Computed properties of Pd4Te7S (R3)

This crystal was derived from PdSe2 (Pbca) by replacing Se by Te, then replacing 12.5% of the Te by S in an ordered pattern.

How was it computed?
PBE: plane-wave DFT (VASP), gave the structure
PET-OMat-S: machine-learned potential, relaxed for itself

Computing times, on virtual CPUs of a shared server
Method | k-points | One run
PBE (VASP) | 5×5×5 | 3.9 min on 1 CPU
PET-OMat-S | n/a | under 1 s on 1 CPU
One run is the wall time to compute the 12-atom cell from scratch, at fixed geometry with those k-points, plus any analysis of its bands, orbitals and charges, which differs between methods.

The density of states is a broadened average over interpolated bands, and can be 20% or more from the value at the Fermi level itself. The formation energy's elemental references include the S8 molecule.

What does the calculation predict?
Formation energy (eV/atom): PBE gives −0.255, PET-OMat-S gives −0.276
Volume per atom (Å³): PBE gives 24.15, PET-OMat-S gives 24.22
Bulk modulus (GPa): PET-OMat-S gives 67
Density of states within 0.4 eV of E_F (states/eV per atom): PBE gives 0.58

It has no band gap in PBE, and the states at the Fermi level are mainly Pd d and Te p.

What is known of its stability?
At 0 K, PET-OMat-S finds no imaginary vibration at the zone centre.

Where are the atoms?
data_Pd4Te7S
_symmetry_space_group_name_H-M 'R3'
_symmetry_Int_Tables_number 146
_cell_length_a 9.363
_cell_length_b 9.363
_cell_length_c 11.453
_cell_angle_alpha 90
_cell_angle_beta 90
_cell_angle_gamma 120
loop_
_atom_site_label
_atom_site_fract_x
_atom_site_fract_y
_atom_site_fract_z
S1 0 0 0.6097
Te1 0.2502 0.2524 0.1255
Te2 0.4195 0.0813 0.2092
Te3 0 0 0.387
Pd1 0.1719 0.3435 0.3325
Pd2 0 0 0.0016